Relaxed structures: MgZn4Te5

In MgZn4Te5, a fraction x of the Zn atoms was replaced by Cd. Every composition used one cell of 10 atoms with 4 of these sites, and the atoms and the lattice relaxed.

MgZn4Te5 (I-4), relaxed in PBEsol:
{"group": "I-4", "cell": {"a": 9.704, "c": 6.148}, "sites": [["Mg", "2d", 0, 0.5, 0.75], ["Te", "2b", 0, 0, 0.5], ["Te", "8g", 0.1046, 0.7072, 0.0132], ["Zn", "8g", 0.0998, 0.1965, 0.2495]]}

MgZn3CdTe5 (P1), relaxed in r2SCAN:
10
Lattice="-4.9851 4.9593 3.1403 4.9853 -4.9589 3.1399 4.9489 4.9227 -3.1396" pbc="T T T"
Zn 3.007 3.912 -1.571
Te 5.009 4.838 -0.088
Te 1.11 2.954 0.021
Te 6.927 0.948 0.174
Zn 1.988 0.982 1.558
Zn 5.906 2.965 1.573
Mg -0.019 4.977 1.57
Te 3.919 2.026 3.071
Te -2.119 4.005 3.116
Cd -1.001 1.949 4.71

MgZn2Cd2Te5 (P1), relaxed in r2SCAN:
10
Lattice="-4.9905 5.0186 3.1829 4.9913 -5.019 3.1848 5.0271 5.0557 -3.1835" pbc="T T T"
Cd 3.012 4.04 -1.593
Te 7.079 1.076 -0.123
Te 0.972 2.901 0.022
Zn 1.976 1.004 1.597
Cd 6.058 3.083 1.596
Mg -0.011 4.995 1.591
Te 3.943 1.951 3.106
Te 0.026 0.144 3.184
Te -1.965 4.037 3.348
Zn -0.958 2.028 4.784

MgZnCd3Te5 (P1), relaxed in r2SCAN:
10
Lattice="-5.0926 5.093 3.2262 5.0931 -5.0936 3.228 5.0959 5.097 -3.2271" pbc="T T T"
Cd 3.041 4.116 -1.618
Te 7.197 1.069 -0.117
Te 0.919 3.02 -0.074
Cd 2.004 1.011 1.611
Cd 6.156 3.062 1.62
Mg 0.012 5.059 1.61
Te 4.089 2.016 3.25
Te -0.059 0.084 3.322
Te -1.951 4.002 3.301
Zn -1.019 2.042 4.843

MgCd4Te5 (I-4), relaxed in PBEsol:
{"group": "I-4", "cell": {"a": 10.244, "c": 6.479}, "sites": [["Cd", "8g", 0.1001, 0.2003, 0.2495], ["Mg", "2d", 0, 0.5, 0.75], ["Te", "2b", 0, 0, 0.5], ["Te", "8g", 0.0993, 0.6987, 0.9983]]}
